Relaxed structures: MgCdSSe

In MgCdSSe, one Cd atom in 9 was replaced by Li, Ag or In. All runs used one cell of 36 atoms, in which the atoms and the lattice relaxed.

Li substituting for Cd in MgCdSSe (P3m1), 1 in 9, relaxed in PBEsol:
{"group": "R3m", "cell": {"a": 12.462, "c": 20.168}, "sites": [["Cd", "3a", 0, 0, 0.496], ["Cd", "3a", 0, 0, 0.8311], ["Cd", "18c", 0.0024, 0.3381, 0.8298], ["Li", "3a", 0, 0, 0.1625], ["Mg", "9b", 0.1086, 0.2173, 0.3357], ["Mg", "9b", 0.1107, 0.5554, 0.6718], ["Mg", "9b", 0.111, 0.5555, 0.3365], ["S", "9b", 0.1082, 0.2164, 0.1252], ["S", "9b", 0.1101, 0.5551, 0.1241], ["S", "9b", 0.1109, 0.5554, 0.4578], ["Se", "3a", 0, 0, 0.2892], ["Se", "3a", 0, 0, 0.6268], ["Se", "3a", 0, 0, 0.9609], ["Se", "18c", 0.0003, 0.3336, 0.9606]]}

Ag substituting for Cd in MgCdSSe (P3m1), 1 in 9, spin-polarized, relaxed in PBEsol:
{"group": "R3m", "cell": {"a": 12.49, "c": 20.165}, "sites": [["Ag", "3a", 0, 0, 0.1614], ["Cd", "3a", 0, 0, 0.4964], ["Cd", "3a", 0, 0, 0.8309], ["Cd", "18c", 0.0006, 0.3325, 0.1637], ["Mg", "9b", 0.1103, 0.2205, 0.3353], ["Mg", "9b", 0.1109, 0.2218, 0.0041], ["Mg", "9b", 0.111, 0.222, 0.6696], ["S", "9b", 0.1102, 0.2203, 0.1253], ["S", "9b", 0.1108, 0.5554, 0.1237], ["S", "9b", 0.111, 0.5555, 0.4576], ["Se", "3a", 0, 0, 0.2914], ["Se", "3a", 0, 0, 0.6269], ["Se", "3a", 0, 0, 0.9609], ["Se", "18c", 0.0004, 0.3337, 0.6275]]}

In substituting for Cd in MgCdSSe (P3m1), 1 in 9, relaxed in PBEsol:
{"group": "R3m", "cell": {"a": 12.581, "c": 20.183}, "sites": [["Cd", "3a", 0, 0, 0.4967], ["Cd", "3a", 0, 0, 0.8309], ["Cd", "18c", 0.0032, 0.3344, 0.4969], ["In", "3a", 0, 0, 0.1607], ["Mg", "9b", 0.1096, 0.5548, 0.0028], ["Mg", "9b", 0.1098, 0.5549, 0.6688], ["Mg", "9b", 0.1108, 0.2216, 0.6697], ["S", "9b", 0.1064, 0.5532, 0.791], ["S", "9b", 0.1107, 0.2214, 0.4572], ["S", "9b", 0.1108, 0.2215, 0.7912], ["Se", "3a", 0, 0, 0.2941], ["Se", "3a", 0, 0, 0.6275], ["Se", "3a", 0, 0, 0.9623], ["Se", "18c", 0.0002, 0.333, 0.6276]]}
